Relaxed structures: Al2BN3

In Al2BN3, every Al atom was replaced by Sc or In. Each began in the structure of Al2BN3, and the atoms and the lattice relaxed within its symmetry.

Al2BN3 (P3m1), unstable to distortion according to a learned potential, relaxed in SCAN (VASP):
{"group": "P3m1", "cell": {"a": 2.946, "c": 14.271}, "sites": [["Al", "1b", "1/3", "2/3", 0.6657], ["Al", "1c", "2/3", "1/3", 0.1658], ["Al", "1c", "2/3", "1/3", 0.4869], ["Al", "1c", "2/3", "1/3", 0.8437], ["B", "1b", "1/3", "2/3", 0.0133], ["B", "1b", "1/3", "2/3", 0.3355], ["N", "1b", "1/3", "2/3", 0.1196], ["N", "1b", "1/3", "2/3", 0.4413], ["N", "1b", "1/3", "2/3", 0.7962], ["N", "1c", "2/3", "1/3", 0.2983], ["N", "1c", "2/3", "1/3", 0.6176], ["N", "1c", "2/3", "1/3", 0.9761]]}

In2BN3 (P3m1), unstable to distortion according to a learned potential, relaxed in SCAN (VASP):
{"group": "P3m1", "cell": {"a": 3.258, "c": 16.121}, "sites": [["B", "1b", "1/3", "2/3", 0.0219], ["B", "1b", "1/3", "2/3", 0.3337], ["In", "1b", "1/3", "2/3", 0.6682], ["In", "1c", "2/3", "1/3", 0.1685], ["In", "1c", "2/3", "1/3", 0.4803], ["In", "1c", "2/3", "1/3", 0.8563], ["N", "1b", "1/3", "2/3", 0.1117], ["N", "1b", "1/3", "2/3", 0.4235], ["N", "1b", "1/3", "2/3", 0.7976], ["N", "1c", "2/3", "1/3", 0.3002], ["N", "1c", "2/3", "1/3", 0.6096], ["N", "1c", "2/3", "1/3", 0.9883]]}
